Relaxed structures: In3GaP4

In In3GaP4, one P atom in 16 was replaced by Si or S. All runs used one cell of 32 atoms, in which the atoms and the lattice relaxed.

Si substituting for P in In3GaP4 (P-43m), 1 in 16, relaxed in PBEsol (VASP):
{"group": "R3m", "cell": {"a": 16.326, "c": 10.013}, "sites": [["Ga", "3a", 0, 0, 0.2518], ["Ga", "9b", 0.1669, 0.3338, 0.5828], ["In", "9b", 0.0829, 0.1658, 0.9156], ["In", "9b", 0.1669, 0.0835, 0.5849], ["In", "18c", 0.0001, 0.2494, 0.2491], ["P", "9b", 0.0002, 0.5001, 0.011], ["P", "9b", 0.0874, 0.1749, 0.6625], ["P", "9b", 0.1597, 0.0799, 0.3321], ["P", "18c", 0.0861, 0.4126, 0.6623], ["Si", "3a", 0, 0, 0.013]]}

S substituting for P in In3GaP4 (P-43m), 1 in 16, relaxed in PBEsol (VASP):
{"group": "R3m", "cell": {"a": 16.317, "c": 10.076}, "sites": [["Ga", "3a", 0, 0, 0.2583], ["Ga", "9b", 0.1667, 0.3334, 0.5825], ["In", "9b", 0.0856, 0.1712, 0.9124], ["In", "9b", 0.1675, 0.0837, 0.5824], ["In", "18c", 0.0003, 0.2506, 0.2502], ["P", "9b", 0.0868, 0.1735, 0.6615], ["P", "9b", 0.1605, 0.0802, 0.3299], ["P", "9b", 0.1667, 0.3334, 0.3452], ["P", "18c", 0.0877, 0.4132, 0.6645], ["S", "3a", 0, 0, 0.0116]]}
